Monoclinic LiSbBr4 from first principles

LiSbBr4 was built from LiSbI4 (P21/c; itself made from LiAuI4 by substitution) by replacing I by Br.

Structure relaxed by PBE+D3(BJ) in the program ABINIT. Also run on that structure: G0W0@PBE (VASP). Relaxed separately: the machine-learned potential MACE-MPA-0+D3(BJ).

Computing times, on virtual CPUs of a shared server
Method | k-points | One run
PBE+D3(BJ) (ABINIT) | 6×4×6 | 2.4 min on 6 CPUs
MS2 (VASP) | 6×4×6 | not given
HSE06@PBE (GPAW) | 3×2×3 | not given
G0W0@PBE (VASP) | 3×2×3 | not given
MACE-MPA-0+D3(BJ) | n/a | 1.4 s on 1 CPU
One run is the wall time to compute the 6-atom cell from scratch, at fixed geometry with those k-points, plus any analysis of its bands, orbitals and charges, which differs between methods.

The G0W0@PBE k-mesh misses a band edge, which was reached by a step of 0.22 eV along the PBE+D3(BJ) bands. The formation energy's elemental references include the Br2 molecule.

Property | Method and value
Band gap (eV) | PBE+D3(BJ) gives 1.73, G0W0@PBE gives 2.91
Formation energy (eV/atom) | PBE+D3(BJ) gives −1.136, MACE-MPA-0+D3(BJ) gives −1.201
Volume per atom (Å³) | PBE+D3(BJ) gives 28.77, MACE-MPA-0+D3(BJ) gives 28.93
Bulk modulus (GPa) | MACE-MPA-0+D3(BJ) gives 15
Harmonic-mean electron mass (m_e) | PBE+D3(BJ) gives 0.398
Harmonic-mean hole mass (m_e) | PBE+D3(BJ) gives 0.93

In PBE+D3(BJ) the gap is indirect; the valence edge is mainly Br p and Sb s; the conduction edge is mainly Sb p and Br p. Local-orbital LDA in the program SIESTA disagrees on the harmonic-mean hole mass, giving 0.66 m_e.

At 0 K, PBE+D3(BJ) in the program VASP finds no imaginary vibration at the zone centre.

{"space_group": "C2/m (No. 12)", "abc_angstrom": [14.371, 3.985, 6.852], "angles": [90, 118.37, 90], "sites": [["Li", "2d", 0, 0.5, 0.5], ["Sb", "2a", 0, 0, 0], ["Br", "4i", 0.1188, 0, 0.4587], ["Br", "4i", 0.3682, 0, 0.0403]]}